Relaxed structures: Hg2MoO4

A uniaxial stress strained Hg2MoO4 along [001]. Positive strain is tensile. Indices refer to the conventional cell of the ordered crystal (C2/c). The atoms and the rest of the lattice relaxed, so that the only stress is the imposed one.

Hg2MoO4 (C2/c), +0.8% uniaxial strain along [001], relaxed in r2SCAN+rVV10 (VASP):
{"group": "C2/c", "cell": {"a": 8.706, "b": 11.545, "c": 4.935, "beta": 114.49}, "sites": [["Hg", "8f", 0.1402, 0.3919, 0.9833], ["Mo", "4e", 0, 0.101, 0.25], ["O", "8f", 0.1341, 0.0489, 0.6428], ["O", "8f", 0.1437, 0.1949, 0.2003]]}

Hg2MoO4 (C2/c), +0.8% uniaxial strain along [001], relaxed in rev-vdW-DF2 (VASP):
{"group": "C2/c", "cell": {"a": 8.794, "b": 11.674, "c": 4.979, "beta": 114.91}, "sites": [["Hg", "8f", 0.1412, 0.3908, 0.9835], ["Mo", "4e", 0, 0.0999, 0.25], ["O", "8f", 0.1332, 0.0483, 0.6441], ["O", "8f", 0.1435, 0.1936, 0.2036]]}

Hg2MoO4 (C2/c), +1.6% uniaxial strain along [001], relaxed in r2SCAN+rVV10 (VASP):
{"group": "C2/c", "cell": {"a": 8.695, "b": 11.514, "c": 4.974, "beta": 114.72}, "sites": [["Hg", "8f", 0.1399, 0.3919, 0.984], ["Mo", "4e", 0, 0.1008, 0.25], ["O", "8f", 0.1343, 0.049, 0.6419], ["O", "8f", 0.1443, 0.1949, 0.2023]]}

Hg2MoO4 (C2/c), +1.6% uniaxial strain along [001], relaxed in rev-vdW-DF2 (VASP):
{"group": "C2/c", "cell": {"a": 8.783, "b": 11.646, "c": 5.019, "beta": 115.14}, "sites": [["Hg", "8f", 0.1409, 0.3907, 0.9843], ["Mo", "4e", 0, 0.0997, 0.25], ["O", "8f", 0.1334, 0.0484, 0.6432], ["O", "8f", 0.144, 0.1936, 0.2055]]}

Hg2MoO4 (C2/c), +2.4% uniaxial strain along [001], relaxed in r2SCAN+rVV10 (VASP):
{"group": "C2/c", "cell": {"a": 8.685, "b": 11.483, "c": 5.013, "beta": 114.96}, "sites": [["Hg", "8f", 0.1396, 0.3919, 0.9848], ["Mo", "4e", 0, 0.1006, 0.25], ["O", "8f", 0.1345, 0.0491, 0.6411], ["O", "8f", 0.1448, 0.1949, 0.2042]]}

Hg2MoO4 (C2/c), +2.4% uniaxial strain along [001], relaxed in rev-vdW-DF2 (VASP):
{"group": "C2/c", "cell": {"a": 8.772, "b": 11.62, "c": 5.058, "beta": 115.37}, "sites": [["Hg", "8f", 0.1407, 0.3907, 0.985], ["Mo", "4e", 0, 0.0995, 0.25], ["O", "8f", 0.1337, 0.0485, 0.6423], ["O", "8f", 0.1445, 0.1936, 0.2073]]}

Hg2MoO4 (C2/c), +2.4% uniaxial strain along [001], other dimensions held, relaxed in r2SCAN+rVV10 (VASP):
{"group": "C2/c", "cell": {"a": 8.752, "b": 11.577, "c": 5.013, "beta": 114.78}, "sites": [["Hg", "8f", 0.1408, 0.392, 0.9822], ["Mo", "4e", 0, 0.1002, 0.25], ["O", "8f", 0.1347, 0.0488, 0.6402], ["O", "8f", 0.1424, 0.1939, 0.2002]]}

Hg2MoO4 (C2/c), +2.4% uniaxial strain along [001], other dimensions held, relaxed in rev-vdW-DF2 (VASP):
{"group": "C2/c", "cell": {"a": 8.842, "b": 11.704, "c": 5.059, "beta": 115.2}, "sites": [["Hg", "8f", 0.1419, 0.391, 0.9825], ["Mo", "4e", 0, 0.0991, 0.25], ["O", "8f", 0.1336, 0.0484, 0.6417], ["O", "8f", 0.1424, 0.1926, 0.2041]]}
